Relaxed structures: Y3RuAu2

Films of Y3RuAu2 were cut with (110) or (101) faces. Each has the bulk's composition, and bare surfaces. Indices refer to the conventional cell of the ordered crystal (P4/mmm). On the cubic axes of the simpler crystal in which Ru and Au aren't told apart, (110) is of the type {110} and (101) is of the type {310}. The in-plane lattice was held at the bulk's, and all atoms relaxed.

The (110) surface of Y3RuAu2 (P4/mmm), 9.8 Å film, relaxed in r2SCAN (VASP):
24
Lattice="10.7009 0 0 0 4.9488 0 0 0 20.3376" pbc="T T F"
Y 0 2.474 6.372
Y 3.717 2.474 6.484
Y 6.984 2.474 6.484
Au 1.848 0 6.612
Au 8.853 0 6.612
Ru 5.35 0 6.773
Au 1.787 2.474 8.783
Au 8.914 2.474 8.783
Y 0 0 8.93
Ru 5.35 2.474 8.922
Y 3.695 0 8.978
Y 7.006 0 8.978
Ru 5.35 0 11.416
Y 0 2.474 11.408
Y 3.695 2.474 11.359
Y 7.006 2.474 11.359
Au 1.787 0 11.555
Au 8.914 0 11.555
Ru 5.35 2.474 13.565
Au 1.848 2.474 13.725
Au 8.853 2.474 13.725
Y 3.717 0 13.854
Y 6.984 0 13.854
Y 0 0 13.966

The (110) surface of Y3RuAu2 (P4/mmm), 9.8 Å film, relaxed in PBEsol (VASP):
24
Lattice="10.5974 0 0 0 4.8921 0 0 0 20.3376" pbc="T T F"
Y 0 2.446 6.396
Y 3.687 2.446 6.513
Y 6.911 2.446 6.513
Au 1.832 0 6.666
Au 8.765 0 6.666
Ru 5.299 0 6.831
Au 1.769 2.446 8.777
Au 8.828 2.446 8.777
Ru 5.299 2.446 8.921
Y 0 0 8.95
Y 3.659 0 9
Y 6.939 0 9
Y 3.659 2.446 11.338
Y 6.939 2.446 11.338
Ru 5.299 0 11.416
Y 0 2.446 11.387
Au 1.769 0 11.561
Au 8.828 0 11.561
Ru 5.299 2.446 13.506
Au 1.832 2.446 13.672
Au 8.765 2.446 13.672
Y 3.687 0 13.825
Y 6.911 0 13.825
Y 0 0 13.942

The (101) surface of Y3RuAu2 (P4/mmm), 9.9 Å film, relaxed in r2SCAN (VASP):
18
Lattice="11.2585 0 0 0 3.4993 0 0 0 21.8543" pbc="T T F"
Y 6.185 0 6.637
Au 1.024 1.75 6.597
Y 10.072 0 7.536
Ru 4.641 1.75 7.932
Au 7.839 1.75 8.505
Y 2.514 0 8.568
Au 0.042 1.75 9.712
Y 5.571 0 10.02
Y 9.091 0 10.927
Ru 3.462 1.75 10.927
Y 1.353 0 11.834
Au 6.882 1.75 12.142
Y 4.41 0 13.287
Au 10.343 1.75 13.35
Ru 2.283 1.75 13.923
Y 8.11 0 14.318
Y 0.739 0 15.217
Au 5.899 1.75 15.258

The (101) surface of Y3RuAu2 (P4/mmm), 9.9 Å film, relaxed in PBEsol (VASP):
18
Lattice="11.1477 0 0 0 3.4592 0 0 0 21.8543" pbc="T T F"
Y 6.122 0 6.673
Au 1.018 1.73 6.654
Y 9.962 0 7.554
Ru 4.619 1.73 7.994
Au 7.739 1.73 8.55
Y 2.493 0 8.589
Au 0.034 1.73 9.685
Y 5.526 0 10.05
Y 9.002 0 10.927
Ru 3.428 1.73 10.927
Y 1.329 0 11.804
Au 6.821 1.73 12.169
Y 4.362 0 13.265
Au 10.264 1.73 13.305
Ru 2.237 1.73 13.86
Y 8.042 0 14.3
Y 0.734 0 15.181
Au 5.837 1.73 15.2
